Relaxed structures: C2N4O4Se3

In C2N4O4Se3, every N atom was replaced by P or As. Each began in the structure of C2N4O4Se3, and the atoms and the lattice relaxed within its symmetry.

C2N4O4Se3 (C2/c), relaxed in r2SCAN+D4 (our DFT code):
{"group": "C2/c", "cell": {"a": 13.993, "b": 8.684, "c": 8.641, "beta": 127.53}, "sites": [["C", "8f", 0.0488, 0.0409, 0.7498], ["N", "8f", 0.1076, 0.1869, 0.7709], ["N", "8f", 0.1119, 0.2951, 0.2653], ["O", "8f", 0.1204, 0.2844, 0.8841], ["O", "8f", 0.1474, 0.1985, 0.677], ["Se", "4e", 0, 0.3946, 0.25], ["Se", "8f", 0.1471, 0.1069, 0.2487]]}

C2P4O4Se3 (C2/c), unstable to distortion according to a learned potential, relaxed in rVV10 (our DFT code):
{"group": "C2/c", "cell": {"a": 14.563, "b": 9.747, "c": 8.674, "beta": 123.88}, "sites": [["C", "8f", 0.0417, 0.3122, 0.2366], ["O", "8f", 0.0348, 0.4306, 0.939], ["O", "8f", 0.1861, 0.4721, 0.7776], ["P", "8f", 0.0757, 0.4657, 0.1574], ["P", "8f", 0.0789, 0.0358, 0.6263], ["Se", "4e", 0, 0.1569, 0.75], ["Se", "8f", 0.1505, 0.1762, 0.2687]]}

C2P4O4Se3 (C2/c), unstable to distortion according to a learned potential, relaxed in r2SCAN+D4 (our DFT code):
{"group": "C2/c", "cell": {"a": 14.555, "b": 9.64, "c": 8.608, "beta": 122.65}, "sites": [["C", "8f", 0.0403, 0.3123, 0.2333], ["O", "8f", 0.0336, 0.4311, 0.9376], ["O", "8f", 0.1811, 0.4731, 0.7676], ["P", "8f", 0.0733, 0.4659, 0.1523], ["P", "8f", 0.0767, 0.0335, 0.6245], ["Se", "4e", 0, 0.1531, 0.75], ["Se", "8f", 0.1453, 0.1766, 0.2588]]}

C2P4O4Se3 (C2/c), unstable to distortion according to a learned potential, relaxed in HSE06+D3 (VASP):
{"group": "C2/c", "cell": {"a": 14.238, "b": 9.687, "c": 8.63, "beta": 117.03}, "sites": [["C", "8f", 0.038, 0.3127, 0.2241], ["O", "8f", 0.0298, 0.43, 0.9303], ["O", "8f", 0.1755, 0.4791, 0.7304], ["P", "8f", 0.0706, 0.4641, 0.1367], ["P", "8f", 0.0738, 0.0307, 0.6111], ["Se", "4e", 0, 0.1495, 0.75], ["Se", "8f", 0.1395, 0.1768, 0.2332]]}

C2As4O4Se3 (C2/c), relaxed in rVV10 (our DFT code):
{"group": "C2/c", "cell": {"a": 14.738, "b": 10.175, "c": 8.663, "beta": 122.23}, "sites": [["As", "8f", 0.0829, 0.4663, 0.1736], ["As", "8f", 0.0871, 0.0422, 0.6283], ["C", "8f", 0.045, 0.2984, 0.2479], ["O", "8f", 0.0408, 0.4328, 0.9332], ["O", "8f", 0.2004, 0.4603, 0.7878], ["Se", "4e", 0, 0.1683, 0.75], ["Se", "8f", 0.1547, 0.1751, 0.2843]]}

C2As4O4Se3 (C2/c), relaxed in r2SCAN+D4 (our DFT code):
{"group": "C2/c", "cell": {"a": 14.754, "b": 10.01, "c": 8.649, "beta": 122.01}, "sites": [["As", "8f", 0.0802, 0.4654, 0.1681], ["As", "8f", 0.0846, 0.0402, 0.6278], ["C", "8f", 0.0436, 0.2998, 0.244], ["O", "8f", 0.0391, 0.4334, 0.9335], ["O", "8f", 0.195, 0.4625, 0.7825], ["Se", "4e", 0, 0.1629, 0.75], ["Se", "8f", 0.1499, 0.1757, 0.274]]}

C2As4O4Se3 (C2/c), relaxed in HSE06+D3 (VASP):
{"group": "C2/c", "cell": {"a": 14.579, "b": 10.061, "c": 8.707, "beta": 117.54}, "sites": [["As", "8f", 0.0772, 0.463, 0.1536], ["As", "8f", 0.0819, 0.0372, 0.6161], ["C", "8f", 0.0414, 0.3002, 0.2358], ["O", "8f", 0.0354, 0.4321, 0.9266], ["O", "8f", 0.19, 0.469, 0.7517], ["Se", "4e", 0, 0.1587, 0.75], ["Se", "8f", 0.1445, 0.1758, 0.253]]}
